Relaxed structures: SnSiO4

In SnSiO4, one Si atom in 4 was replaced by B, Ag or In. All runs used one cell of 24 atoms, in which the atoms and the lattice relaxed.

B substituting for Si in SnSiO4 (Cmmm), 1 in 4, spin-polarized, relaxed in PBEsol (VASP):
24
Lattice="0 6.219 0.0364 6.4443 0 0 -3.2222 -3.1469 -6.159" pbc="T T T"
O 3.219 -1.589 -6.053
Si -0.003 -0.055 -6.128
B 3.219 3.523 -5.206
O -1.134 -0.066 -4.703
O 1.129 -0.066 -4.703
Sn 3.219 0.056 -4.64
Sn -0.003 3.1 -4.633
O -2.114 3.112 -4.443
O 2.108 3.112 -4.443
Si -0.003 -0.057 -3.179
O 3.219 -1.402 -3.106
O 3.219 1.359 -3.06
O -0.003 1.757 -3.144
O -0.003 4.387 -3.094
Si 3.219 3.08 -2.858
O 1.22 0.015 -1.972
O 5.218 0.015 -1.972
Sn 3.219 -0.06 -1.591
Sn -0.003 3.024 -1.523
O 2.083 3.074 -1.48
O 4.356 3.074 -1.48
O 3.219 1.308 -0.054
O -0.003 4.364 -0.066
O 3.219 4.873 0.01

Ag substituting for Si in SnSiO4 (Cmmm), 1 in 4, spin-polarized, relaxed in PBEsol (VASP):
{"group": "Immm", "cell": {"a": 6.372, "b": 6.483, "c": 12.133}, "sites": [["Ag", "2a", 0, 0, 0], ["O", "4e", 0.1965, 0.5, 0.5], ["O", "4f", 0.214, 0.5, 0], ["O", "8l", 0, 0.1749, 0.3783], ["O", "8l", 0, 0.1838, 0.1466], ["O", "8m", 0.2175, 0.5, 0.2474], ["Si", "2c", 0, 0, 0.5], ["Si", "4i", 0, 0, 0.2581], ["Sn", "4j", 0, 0.5, 0.1254], ["Sn", "4j", 0, 0.5, 0.3707]]}

In substituting for Si in SnSiO4 (Cmmm), 1 in 4, spin-polarized, relaxed in PBEsol (VASP):
{"group": "Immm", "cell": {"a": 6.476, "b": 6.508, "c": 12.107}, "sites": [["In", "2a", 0, 0, 0], ["O", "4e", 0.1934, 0.5, 0.5], ["O", "4f", 0.2113, 0.5, 0], ["O", "8l", 0, 0.1736, 0.3794], ["O", "8l", 0, 0.1877, 0.1516], ["O", "8m", 0.2193, 0.5, 0.2487], ["Si", "2c", 0, 0, 0.5], ["Si", "4i", 0, 0, 0.2588], ["Sn", "4j", 0, 0.5, 0.1273], ["Sn", "4j", 0, 0.5, 0.3723]]}
